Relaxed structures: GaTaO4

The Ga and Ta atoms of GaTaO4 were arranged in different patterns on the sites that they share. All patterns used one cell of 24 atoms with 8 of these sites, and the atoms and the lattice relaxed.

GaTaO4 (P-421m), relaxed in HSE06:
{"group": "P-42_1m", "cell": {"a": 4.632, "c": 6.054}, "sites": [["Ga", "2c", 0, 0.5, 0.3726], ["O", "4e", 0.1961, 0.3039, 0.1208], ["O", "4e", 0.2, 0.3, 0.6277], ["Ta", "2c", 0, 0.5, 0.8584]]}

GaTaO4 (P-421m), relaxed in PBEsol:
{"group": "P-42_1m", "cell": {"a": 4.636, "c": 6.058}, "sites": [["Ga", "2c", 0, 0.5, 0.3729], ["O", "4e", 0.1961, 0.3039, 0.1205], ["O", "4e", 0.2013, 0.2987, 0.6281], ["Ta", "2c", 0, 0.5, 0.8591]]}

GaTaO4 (P-421m), relaxed in r2SCAN:
{"group": "P-42_1m", "cell": {"a": 4.632, "c": 6.059}, "sites": [["Ga", "2c", 0, 0.5, 0.3726], ["O", "4e", 0.196, 0.304, 0.1212], ["O", "4e", 0.2008, 0.2992, 0.6271], ["Ta", "2c", 0, 0.5, 0.8582]]}

GaTaO4 (Immm), relaxed in PBEsol:
{"group": "Immm", "cell": {"a": 6.552, "b": 6.584, "c": 12.132}, "sites": [["Ga", "2b", 0, 0.5, 0.5], ["Ga", "2d", 0, 0.5, 0], ["Ga", "4i", 0, 0, 0.1127], ["O", "4e", 0.205, 0, 0], ["O", "4f", 0.1943, 0, 0.5], ["O", "8l", 0, 0.3001, 0.3708], ["O", "8l", 0, 0.3034, 0.1263], ["O", "8m", 0.1958, 0, 0.2494], ["Ta", "4i", 0, 0, 0.3716], ["Ta", "4j", 0, 0.5, 0.2441]]}

GaTaO4 (Immm), relaxed in r2SCAN:
{"group": "Immm", "cell": {"a": 6.548, "b": 6.577, "c": 12.137}, "sites": [["Ga", "2b", 0, 0.5, 0.5], ["Ga", "2d", 0, 0.5, 0], ["Ga", "4i", 0, 0, 0.1124], ["O", "4e", 0.2047, 0, 0], ["O", "4f", 0.1947, 0, 0.5], ["O", "8l", 0, 0.3003, 0.3712], ["O", "8l", 0, 0.3037, 0.1261], ["O", "8m", 0.1956, 0, 0.2492], ["Ta", "4i", 0, 0, 0.3716], ["Ta", "4j", 0, 0.5, 0.2439]]}

GaTaO4 (Imm2), relaxed in PBEsol:
{"group": "Imm2", "cell": {"a": 6.563, "b": 6.589, "c": 12.118}, "sites": [["Ga", "2a", 0, 0, 0.0108], ["Ga", "2a", 0, 0, 0.2379], ["Ga", "2b", 0, 0.5, 0.3811], ["Ga", "2b", 0, 0.5, 0.6178], ["O", "4c", 0.194, 0, 0.6248], ["O", "4c", 0.1976, 0, 0.373], ["O", "4c", 0.2001, 0, 0.8747], ["O", "4c", 0.2026, 0, 0.1241], ["O", "4d", 0, 0.2968, 0.4976], ["O", "4d", 0, 0.3009, 0.7516], ["O", "4d", 0, 0.3027, 0.2486], ["O", "4d", 0, 0.3077, 0.9989], ["Ta", "2a", 0, 0, 0.4943], ["Ta", "2a", 0, 0, 0.7631], ["Ta", "2b", 0, 0.5, 0.1345], ["Ta", "2b", 0, 0.5, 0.874]]}

GaTaO4 (Imm2), relaxed in r2SCAN:
{"group": "Imm2", "cell": {"a": 6.557, "b": 6.579, "c": 12.13}, "sites": [["Ga", "2a", 0, 0, 0.0112], ["Ga", "2a", 0, 0, 0.2376], ["Ga", "2b", 0, 0.5, 0.3813], ["Ga", "2b", 0, 0.5, 0.6177], ["O", "4c", 0.1942, 0, 0.6247], ["O", "4c", 0.1973, 0, 0.3726], ["O", "4c", 0.1999, 0, 0.875], ["O", "4c", 0.2025, 0, 0.1241], ["O", "4d", 0, 0.2972, 0.4976], ["O", "4d", 0, 0.301, 0.7513], ["O", "4d", 0, 0.3029, 0.249], ["O", "4d", 0, 0.3072, 0.9986], ["Ta", "2a", 0, 0, 0.494], ["Ta", "2a", 0, 0, 0.7637], ["Ta", "2b", 0, 0.5, 0.1349], ["Ta", "2b", 0, 0.5, 0.874]]}
